Computed properties of FeRu2Sn3 (Imma)

FeRu2Sn3 was derived from FeSn (P6/mmm) by replacing 66.7% of the Fe by Ru in an ordered pattern.

Method
The geometry is from PBEsol (our DFT code, 420 eV cutoff) under symmetry constraints. Single-point runs followed with the hybrid HSE06 (our DFT code) and r2SCAN (VASP). Values from the machine-learned potential PET-OMat-S follow a separate relaxation.

Computing times, on virtual CPUs of a shared AMD EPYC server
Method | k-points | One run
PBEsol (our DFT code) | 7×7×7 | 1.7 min on 2 CPUs
r2SCAN (VASP) | 7×7×7 | not given
MS-B86bl (VASP) | 7×7×7 | not given
HSE06 (our DFT code) | 7×7×7 | 2.4 min on 16 CPUs
PET-OMat-S | n/a | under 1 s on 1 CPU
PBEsol+DMFT (w2dynamics) | 8×8×8 | not given
One run is the wall time to compute the 12-atom cell from scratch, at fixed geometry with those k-points, plus any analysis of its bands, orbitals and charges, which differs between methods. DMFT's k-points and times are for primitive cells, which can have fewer atoms, and one run covers its bands and all the iterations of its loop.

HSE06 tends to make a metal's bands too wide and its moments too large, so a GGA is often nearer to measurement. The density of states is a broadened average over interpolated bands, and can be 20% or more from the value at the Fermi level itself. Bulk FeRu2Sn3 was computed with parallel spins. At its relaxed geometry under PBEsol, the lower of two antiparallel starts ends about 20 meV per magnetic atom higher, and no other order was tried.

Structure
data_FeRu2Sn3
_symmetry_space_group_name_H-M 'Imma'
_symmetry_Int_Tables_number 74
_cell_length_a 8.779
_cell_length_b 9.621
_cell_length_c 5.35
_cell_angle_alpha 90
_cell_angle_beta 90
_cell_angle_gamma 90
loop_
_atom_site_label
_atom_site_fract_x
_atom_site_fract_y
_atom_site_fract_z
Ru1 0 0.25 0.1937
Ru2 0 0 0.5
Fe1 0 0 0
Sn1 0 0.25 0.7122
Sn2 0.25 0.087 0.25

Properties
Property | Method and value
Formation energy (eV/atom) | PBEsol gives −0.093, PET-OMat-S gives −0.070
Spin moment per atom (μB) | PBEsol gives 0.51, HSE06 gives 0.56, r2SCAN gives 0.54
Volume per atom (Å³) | PBEsol gives 18.83, PET-OMat-S gives 19.58
Bulk modulus (GPa) | PET-OMat-S gives 125
Density of states within 0.4 eV of E_F (states/eV per atom) | PBEsol gives 0.65, HSE06 gives 0.32, r2SCAN gives 0.47

It has no band gap in PBEsol, and the states at the Fermi level are mainly Ru d and Fe d. It has none in HSE06 either. Dynamical mean-field theory (PBEsol+DMFT in w2dynamics; U = 6.6 eV and J = 0.82 eV on Fe d; U = 4.7 eV and J = 0.62 eV on Ru d) describes the paramagnet at 600 K. Such results depend on U and J. The paramagnet is a metal whose carriers scatter strongly off the large moments of Fe, so no mass enhancement is given. It has unscreened d moments of up to 2.5 μB.

Stability
At 0 K, PBEsol finds no imaginary vibration at the zone centre. Its PBEsol energy of mixing from FeSn and RuSn in the P6/mmm structure is −83 meV/atom.